Relaxed structures: MgHgZnCdS4

In MgHgZnCdS4, every Mg atom was replaced by Be or Pb. Each began in the structure of MgHgZnCdS4, and the atoms and the lattice relaxed within its symmetry.

MgHgZnCdS4 (Cm), relaxed in HSE06 (VASP):
{"group": "Cm", "cell": {"a": 13.393, "b": 4.042, "c": 7.019, "beta": 99.93}, "sites": [["Cd", "2a", 0.492, 0, 0.4784], ["Hg", "2a", 0.247, 0, 0.7454], ["Mg", "2a", 0.4978, 0.5, 0.99], ["S", "2a", 0.1841, 0, 0.0698], ["S", "2a", 0.1852, 0.5, 0.5322], ["S", "2a", 0.422, 0.5, 0.2822], ["S", "2a", 0.4418, 0, 0.8097], ["Zn", "2a", 0.2443, 0.5, 0.2349]]}

MgHgZnCdS4 (Cm), relaxed in r2SCAN (VASP):
{"group": "Cm", "cell": {"a": 13.356, "b": 4.028, "c": 7.018, "beta": 99.83}, "sites": [["Cd", "2a", 0.4917, 0, 0.4781], ["Hg", "2a", 0.2464, 0, 0.7466], ["Mg", "2a", 0.498, 0.5, 0.9903], ["S", "2a", 0.1845, 0, 0.0725], ["S", "2a", 0.1852, 0.5, 0.5295], ["S", "2a", 0.4212, 0.5, 0.2812], ["S", "2a", 0.4426, 0, 0.81], ["Zn", "2a", 0.2446, 0.5, 0.2345]]}

MgHgZnCdS4 (Cm), relaxed in BEEF-vdW (VASP):
{"group": "Cm", "cell": {"a": 13.548, "b": 4.087, "c": 7.129, "beta": 99.82}, "sites": [["Cd", "2a", 0.4911, 0, 0.478], ["Hg", "2a", 0.2473, 0, 0.7466], ["Mg", "2a", 0.498, 0.5, 0.9907], ["S", "2a", 0.1833, 0, 0.0724], ["S", "2a", 0.1847, 0.5, 0.5287], ["S", "2a", 0.4214, 0.5, 0.28], ["S", "2a", 0.4442, 0, 0.8119], ["Zn", "2a", 0.2443, 0.5, 0.2344]]}

BeHgZnCdS4 (Cm), relaxed in HSE06 (VASP):
{"group": "Cm", "cell": {"a": 12.854, "b": 3.848, "c": 6.849, "beta": 98.76}, "sites": [["Be", "2a", 0.4974, 0.5, 0.9955], ["Cd", "2a", 0.4917, 0, 0.4806], ["Hg", "2a", 0.2558, 0, 0.759], ["S", "2a", 0.1634, 0, 0.0609], ["S", "2a", 0.1899, 0.5, 0.5332], ["S", "2a", 0.4235, 0.5, 0.2522], ["S", "2a", 0.4541, 0, 0.8395], ["Zn", "2a", 0.2385, 0.5, 0.2217]]}

BeHgZnCdS4 (Cm), relaxed in PBEsol (VASP):
{"group": "Cm", "cell": {"a": 12.749, "b": 3.811, "c": 6.797, "beta": 98.71}, "sites": [["Be", "2a", 0.4971, 0.5, 0.9944], ["Cd", "2a", 0.4912, 0, 0.4805], ["Hg", "2a", 0.2558, 0, 0.7598], ["S", "2a", 0.1639, 0, 0.0629], ["S", "2a", 0.1896, 0.5, 0.5318], ["S", "2a", 0.4228, 0.5, 0.2522], ["S", "2a", 0.455, 0, 0.8393], ["Zn", "2a", 0.2389, 0.5, 0.2217]]}

BeHgZnCdS4 (Cm), relaxed in r2SCAN (VASP):
{"group": "Cm", "cell": {"a": 12.832, "b": 3.835, "c": 6.86, "beta": 98.67}, "sites": [["Be", "2a", 0.4976, 0.5, 0.9955], ["Cd", "2a", 0.491, 0, 0.48], ["Hg", "2a", 0.2559, 0, 0.7603], ["S", "2a", 0.1641, 0, 0.0633], ["S", "2a", 0.1898, 0.5, 0.5311], ["S", "2a", 0.4223, 0.5, 0.2513], ["S", "2a", 0.4551, 0, 0.8388], ["Zn", "2a", 0.2385, 0.5, 0.2222]]}

BeHgZnCdS4 (Cm), relaxed in BEEF-vdW (VASP):
{"group": "Cm", "cell": {"a": 12.997, "b": 3.883, "c": 6.955, "beta": 98.57}, "sites": [["Be", "2a", 0.4978, 0.5, 0.997], ["Cd", "2a", 0.4909, 0, 0.4807], ["Hg", "2a", 0.2562, 0, 0.7593], ["S", "2a", 0.1626, 0, 0.0629], ["S", "2a", 0.1894, 0.5, 0.5298], ["S", "2a", 0.4229, 0.5, 0.2501], ["S", "2a", 0.4561, 0, 0.8418], ["Zn", "2a", 0.2386, 0.5, 0.221]]}

HgPbZnCdS4 (Cm), unstable to distortion according to a learned potential, relaxed in PBEsol (VASP):
{"group": "Cm", "cell": {"a": 14.184, "b": 4.036, "c": 6.925, "beta": 92.97}, "sites": [["Cd", "2a", 0.0024, 0.5, 0.5403], ["Hg", "2a", 0.2726, 0.5, 0.2412], ["Pb", "2a", 0.4916, 0.5, 0.0582], ["S", "2a", 0.0732, 0, 0.7141], ["S", "2a", 0.091, 0.5, 0.2317], ["S", "2a", 0.2901, 0.5, 0.8804], ["S", "2a", 0.3253, 0, 0.4519], ["Zn", "2a", 0.2394, 0, 0.7396]]}

HgPbZnCdS4 (Cm), unstable to distortion according to a learned potential, relaxed in r2SCAN (VASP):
{"group": "Cm", "cell": {"a": 14.347, "b": 4.057, "c": 6.994, "beta": 93.05}, "sites": [["Cd", "2a", 0.4978, 0, 0.459], ["Hg", "2a", 0.2282, 0, 0.7597], ["Pb", "2a", 0.007, 0, 0.9439], ["S", "2a", 0.1747, 0.5, 0.5476], ["S", "2a", 0.2111, 0, 0.1185], ["S", "2a", 0.4098, 0, 0.7673], ["S", "2a", 0.4259, 0.5, 0.2857], ["Zn", "2a", 0.2599, 0.5, 0.2608]]}

HgPbZnCdS4 (Cm), unstable to distortion according to a learned potential, relaxed in BEEF-vdW (VASP):
{"group": "Cm", "cell": {"a": 14.576, "b": 4.142, "c": 7.171, "beta": 94.45}, "sites": [["Cd", "2a", 0.0042, 0.5, 0.5346], ["Hg", "2a", 0.2699, 0.5, 0.2481], ["Pb", "2a", 0.4942, 0.5, 0.0416], ["S", "2a", 0.0758, 0, 0.7072], ["S", "2a", 0.0868, 0.5, 0.2289], ["S", "2a", 0.2883, 0.5, 0.8915], ["S", "2a", 0.325, 0, 0.4613], ["Zn", "2a", 0.2415, 0, 0.7442]]}
